Relaxed structures: KMgBi

Shear strain was applied to KMgBi between [100] and [001]. The strain is the decrease of the right angle between them, in hundredths of a radian. Indices refer to the conventional cell of the ordered crystal (P4/nmm). Only the atoms relaxed in the strained cells.

KMgBi (P4/nmm), relaxed in PBE (GPAW):
{"group": "P4/nmm", "origin": 2, "cell": {"a": 4.933, "c": 8.477}, "sites": [["Bi", "2c", 0.25, 0.25, 0.7945], ["K", "2c", 0.25, 0.25, 0.3472], ["Mg", "2a", 0.25, 0.75, 0]]}

KMgBi (P4/nmm), relaxed in PBE+D3 (SIESTA):
{"group": "P4/nmm", "origin": 2, "cell": {"a": 4.878, "c": 8.449}, "sites": [["Bi", "2c", 0.25, 0.25, 0.7894], ["K", "2c", 0.25, 0.25, 0.3513], ["Mg", "2a", 0.25, 0.75, 0]]}

KMgBi (P4/nmm), +0.75% shear strain between [100] and [001], relaxed in PBE (GPAW):
{"group": "P2_1/m", "cell": {"a": 4.933, "b": 4.933, "c": 8.479, "beta": 90.43}, "sites": [["Bi", "2e", 0.2479, 0.75, 0.7945], ["K", "2e", 0.2523, 0.75, 0.3472], ["Mg", "2e", 0.2501, 0.25, 0]]}

KMgBi (P4/nmm), +0.75% shear strain between [100] and [001], relaxed in PBEsol (VASP):
{"group": "P2_1/m", "cell": {"a": 4.87, "b": 4.87, "c": 8.349, "beta": 90.43}, "sites": [["Bi", "2e", 0.2477, 0.75, 0.793], ["K", "2e", 0.2524, 0.75, 0.3478], ["Mg", "2e", 0.2501, 0.25, 0]]}

KMgBi (P4/nmm), +1.5% shear strain between [100] and [001], relaxed in PBE (GPAW):
{"group": "P2_1/m", "cell": {"a": 4.933, "b": 4.933, "c": 8.479, "beta": 90.86}, "sites": [["Bi", "2e", 0.2457, 0.75, 0.7944], ["K", "2e", 0.2546, 0.75, 0.3472], ["Mg", "2e", 0.2502, 0.25, 0]]}

KMgBi (P4/nmm), +1.5% shear strain between [100] and [001], relaxed in PBEsol (VASP):
{"group": "P2_1/m", "cell": {"a": 4.87, "b": 4.87, "c": 8.349, "beta": 90.86}, "sites": [["Bi", "2e", 0.2455, 0.75, 0.793], ["K", "2e", 0.2549, 0.75, 0.3478], ["Mg", "2e", 0.2502, 0.25, 0]]}

KMgBi (P4/nmm), +2.25% shear strain between [100] and [001], relaxed in PBE (GPAW):
{"group": "P2_1/m", "cell": {"a": 4.933, "b": 4.933, "c": 8.479, "beta": 91.29}, "sites": [["Bi", "2e", 0.2436, 0.75, 0.7944], ["K", "2e", 0.2569, 0.75, 0.3472], ["Mg", "2e", 0.2502, 0.25, 0]]}

KMgBi (P4/nmm), +2.25% shear strain between [100] and [001], relaxed in PBEsol (VASP):
{"group": "P2_1/m", "cell": {"a": 4.871, "b": 4.87, "c": 8.349, "beta": 91.29}, "sites": [["Bi", "2e", 0.2433, 0.75, 0.7929], ["K", "2e", 0.2573, 0.75, 0.3478], ["Mg", "2e", 0.2503, 0.25, 0]]}

KMgBi (P4/nmm), +2.25% shear strain between [100] and [001], relaxed in r2SCAN (VASP):
{"group": "P2_1/m", "cell": {"a": 4.899, "b": 4.899, "c": 8.394, "beta": 91.29}, "sites": [["Bi", "2e", 0.2435, 0.75, 0.7957], ["K", "2e", 0.2571, 0.75, 0.3489], ["Mg", "2e", 0.2503, 0.25, 0]]}

KMgBi (P4/nmm), +2.25% shear strain between [100] and [001], relaxed in PBE+D3 (SIESTA):
{"group": "P2_1/m", "cell": {"a": 4.878, "b": 4.878, "c": 8.447, "beta": 91.29}, "sites": [["Bi", "2e", 0.2429, 0.75, 0.7893], ["K", "2e", 0.258, 0.75, 0.3514], ["Mg", "2e", 0.2503, 0.25, 0]]}
